Orthorhombic TiSi2C3 from first principles

This crystal was derived from GeSi2C3 (Imm2; itself made from Si by substitution) by replacing Ge by Sn, then replacing Sn by Ti.

How was it computed?
rev-vdW-DF2: plane-wave DFT (VASP), gave the structure

Computing times, on virtual CPUs of a shared server
Method | k-points | One run
rev-vdW-DF2 (VASP) | 12×12×12 | 3.6 min on 1 CPU
r2SCAN+rVV10 (VASP) | 12×12×12 | 5.2 min on 2 CPUs
One run is the wall time to compute the 6-atom cell from scratch, at fixed geometry with those k-points, plus any analysis of its bands, orbitals and charges, which differs between methods.

A machine-learned potential finds that this structure, once disturbed, distorts and gains at least 107 meV per atom. The density of states is a broadened average over interpolated bands, and can be 20% or more from the value at the Fermi level itself. The formation energy's elemental references include diamond-cubic C.

Where are the atoms?
data_TiSi2C3
_symmetry_space_group_name_H-M 'Imm2'
_symmetry_Int_Tables_number 44
_cell_length_a 2.793
_cell_length_b 3.065
_cell_length_c 15.891
_cell_angle_alpha 90
_cell_angle_beta 90
_cell_angle_gamma 90
loop_
_atom_site_label
_atom_site_fract_x
_atom_site_fract_y
_atom_site_fract_z
C1 0 0 0.1384
C2 0.5 0 0.4396
C3 0.5 0 0.0865
Si1 0 0.5 0.217
Si2 0 0 0.5107
Ti1 0 0 0.8577

What is known of its stability?
In rev-vdW-DF2 it is unstable against its elements.

What does the calculation predict?
Property | rev-vdW-DF2
Formation energy (eV/atom) | 0.214
Volume per atom (Å³) | 11.34
Density of states at E_F (states/eV per atom) | 0.43

It has no band gap in rev-vdW-DF2, and the states at the Fermi level are mainly Ti d and C p.